MgMnTe2 (P3m1)

The starting structure is that of MgTe (P6_3mc), with 1/2 of the Mg replaced by Mn in one ordered arrangement.

PBEsol: plane-wave DFT (VASP), gave the structure
PET-OMat-S: machine-learned potential, relaxed for itself

Computing times, on virtual CPUs of a shared server
Method | k-points | One run
PBEsol (VASP) | 9×9×2 | 5 min on 16 CPUs
PET-OMat-S | n/a | under 1 s on 1 CPU
One run is the wall time to compute the 12-atom cell from scratch, at fixed geometry with those k-points, plus any analysis of its bands, orbitals and charges, which differs between methods.

Spin-orbit coupling is left out of the properties listed below, though the crystal holds Te. The formation energy's elemental references include antiferromagnetic fcc Mn. The spins were started parallel, and another order may lie lower.

The crystal is trigonal (P3m1). Its primitive cell in extended XYZ format, in Å:
12
Lattice="2.2521 3.9007 0 -4.5042 0 0 0 0 21.839" pbc="T T T"
Mg -2.252 1.3 3.594
Mg 0 2.6 14.614
Mg -2.252 1.3 10.864
Mn 0 2.6 7.204
Mn 0 2.6 21.767
Mn -2.252 1.3 18.227
Te 0 2.6 2.624
Te -2.252 1.3 6.394
Te 0 2.6 9.896
Te -2.252 1.3 13.654
Te 0 2.6 17.414
Te -2.252 1.3 20.943

Mg has 4 Te at 2.77 to 2.80 Å; Mn has 4 Te at 2.69 to 2.73 Å.

At 0 K, PET-OMat-S finds no imaginary vibration in a supercell of 48 atoms.

Property | PBEsol | PET-OMat-S
Band gap (eV) | 0.18 | n/a
Formation energy (eV/atom) | −0.344 | −0.490
Spin moment per atom (μB) | 1.25 | n/a
Volume per atom (Å³) | 31.98 | 33.39
Bulk modulus (GPa) | n/a | 36

The PBEsol gap is so narrow that the bands may be crossed or inverted.